Relaxed structures: KCaBr3

Biaxial strain was applied to KCaBr3 in the (001) plane. Positive strain is tensile. Indices refer to the conventional cell of the ordered crystal (Cmcm). The atoms and the rest of the lattice relaxed, so that the only stress is the imposed one.

KCaBr3 (Cmcm), relaxed in HSE06 (our DFT code):
{"group": "Cmcm", "cell": {"a": 4.288, "b": 14.348, "c": 10.787}, "sites": [["Br", "4c", 0, 0.0723, 0.25], ["Br", "8f", 0, 0.3677, 0.0565], ["Ca", "4a", 0, 0, 0], ["K", "4c", 0, 0.2543, 0.75]]}

KCaBr3 (Cmcm), relaxed in PBEsol (our DFT code):
{"group": "Cmcm", "cell": {"a": 4.214, "b": 13.966, "c": 10.655}, "sites": [["Br", "4c", 0, 0.0711, 0.75], ["Br", "8f", 0, 0.3649, 0.5555], ["Ca", "4a", 0, 0, 0], ["K", "4c", 0, 0.2534, 0.25]]}

KCaBr3 (Cmcm), relaxed in r2SCAN (our DFT code):
{"group": "Cmcm", "cell": {"a": 4.262, "b": 14.124, "c": 10.754}, "sites": [["Br", "4c", 0, 0.0714, 0.75], ["Br", "8f", 0, 0.3655, 0.5563], ["Ca", "4a", 0, 0, 0], ["K", "4c", 0, 0.2531, 0.25]]}

KCaBr3 (Cmcm), relaxed in WC (SIESTA):
{"group": "Cmcm", "cell": {"a": 4.227, "b": 13.989, "c": 10.703}, "sites": [["Br", "4c", 0, 0.0704, 0.25], ["Br", "8f", 0, 0.3639, 0.0536], ["Ca", "4a", 0, 0, 0], ["K", "4c", 0, 0.254, 0.75]]}

KCaBr3 (Cmcm), -0.75% biaxial strain in the (001) plane, relaxed in HSE06 (our DFT code):
{"group": "Cmcm", "cell": {"a": 4.256, "b": 14.236, "c": 10.837}, "sites": [["Br", "4c", 0, 0.071, 0.75], ["Br", "8f", 0, 0.3665, 0.5561], ["Ca", "4a", 0, 0, 0], ["K", "4c", 0, 0.254, 0.25]]}

KCaBr3 (Cmcm), -0.75% biaxial strain in the (001) plane, relaxed in PBEsol (our DFT code):
{"group": "Cmcm", "cell": {"a": 4.182, "b": 13.861, "c": 10.707}, "sites": [["Br", "4c", 0, 0.0695, 0.75], ["Br", "8f", 0, 0.3636, 0.555], ["Ca", "4a", 0, 0, 0], ["K", "4c", 0, 0.2532, 0.25]]}

KCaBr3 (Cmcm), -0.75% biaxial strain in the (001) plane, relaxed in r2SCAN (our DFT code):
{"group": "Cmcm", "cell": {"a": 4.23, "b": 14.02, "c": 10.803}, "sites": [["Br", "4c", 0, 0.0701, 0.25], ["Br", "8f", 0, 0.3643, 0.0559], ["Ca", "4a", 0, 0, 0], ["K", "4c", 0, 0.2528, 0.75]]}

KCaBr3 (Cmcm), -1.5% biaxial strain in the (001) plane, relaxed in HSE06 (our DFT code):
{"group": "Cmcm", "cell": {"a": 4.224, "b": 14.129, "c": 10.887}, "sites": [["Br", "4c", 0, 0.0696, 0.75], ["Br", "8f", 0, 0.3653, 0.5556], ["Ca", "4a", 0, 0, 0], ["K", "4c", 0, 0.2537, 0.25]]}

KCaBr3 (Cmcm), -1.5% biaxial strain in the (001) plane, relaxed in PBEsol (our DFT code):
{"group": "Cmcm", "cell": {"a": 4.151, "b": 13.756, "c": 10.76}, "sites": [["Br", "4c", 0, 0.0679, 0.25], ["Br", "8f", 0, 0.3623, 0.0545], ["Ca", "4a", 0, 0, 0], ["K", "4c", 0, 0.2529, 0.75]]}

KCaBr3 (Cmcm), -1.5% biaxial strain in the (001) plane, relaxed in r2SCAN (our DFT code):
{"group": "Cmcm", "cell": {"a": 4.198, "b": 13.914, "c": 10.855}, "sites": [["Br", "4c", 0, 0.0687, 0.25], ["Br", "8f", 0, 0.3631, 0.0556], ["Ca", "4a", 0, 0, 0], ["K", "4c", 0, 0.2526, 0.75]]}

KCaBr3 (Cmcm), -2.25% biaxial strain in the (001) plane, relaxed in HSE06 (our DFT code):
{"group": "Cmcm", "cell": {"a": 4.192, "b": 14.021, "c": 10.94}, "sites": [["Br", "4c", 0, 0.0683, 0.25], ["Br", "8f", 0, 0.364, 0.0552], ["Ca", "4a", 0, 0, 0], ["K", "4c", 0, 0.2534, 0.75]]}

KCaBr3 (Cmcm), -2.25% biaxial strain in the (001) plane, relaxed in PBEsol (our DFT code):
{"group": "Cmcm", "cell": {"a": 4.119, "b": 13.652, "c": 10.813}, "sites": [["Br", "4c", 0, 0.0664, 0.25], ["Br", "8f", 0, 0.3611, 0.054], ["Ca", "4a", 0, 0, 0], ["K", "4c", 0, 0.2526, 0.75]]}

KCaBr3 (Cmcm), -2.25% biaxial strain in the (001) plane, relaxed in r2SCAN (our DFT code):
{"group": "Cmcm", "cell": {"a": 4.166, "b": 13.808, "c": 10.908}, "sites": [["Br", "4c", 0, 0.0672, 0.75], ["Br", "8f", 0, 0.3619, 0.5552], ["Ca", "4a", 0, 0, 0], ["K", "4c", 0, 0.2523, 0.25]]}

KCaBr3 (Cmcm), -2.25% biaxial strain in the (001) plane, relaxed in WC (SIESTA):
{"group": "Cmcm", "cell": {"a": 4.131, "b": 13.671, "c": 10.866}, "sites": [["Br", "4c", 0, 0.0656, 0.25], ["Br", "8f", 0, 0.36, 0.0519], ["Ca", "4a", 0, 0, 0], ["K", "4c", 0, 0.2531, 0.75]]}

KCaBr3 (Cmcm), -2.25% biaxial strain in the (001) plane, other dimensions held, relaxed in HSE06 (our DFT code):
{"group": "Cmcm", "cell": {"a": 4.192, "b": 14.021, "c": 10.79}, "sites": [["Br", "4c", 0, 0.0701, 0.25], ["Br", "8f", 0, 0.3641, 0.0559], ["Ca", "4a", 0, 0, 0], ["K", "4c", 0, 0.253, 0.75]]}

KCaBr3 (Cmcm), -2.25% biaxial strain in the (001) plane, other dimensions held, relaxed in PBEsol (our DFT code):
{"group": "Cmcm", "cell": {"a": 4.119, "b": 13.652, "c": 10.655}, "sites": [["Br", "4c", 0, 0.0686, 0.25], ["Br", "8f", 0, 0.3612, 0.0548], ["Ca", "4a", 0, 0, 0], ["K", "4c", 0, 0.2523, 0.75]]}

KCaBr3 (Cmcm), -2.25% biaxial strain in the (001) plane, other dimensions held, relaxed in r2SCAN (our DFT code):
{"group": "Cmcm", "cell": {"a": 4.166, "b": 13.808, "c": 10.753}, "sites": [["Br", "4c", 0, 0.0691, 0.75], ["Br", "8f", 0, 0.362, 0.5558], ["Ca", "4a", 0, 0, 0], ["K", "4c", 0, 0.2521, 0.25]]}
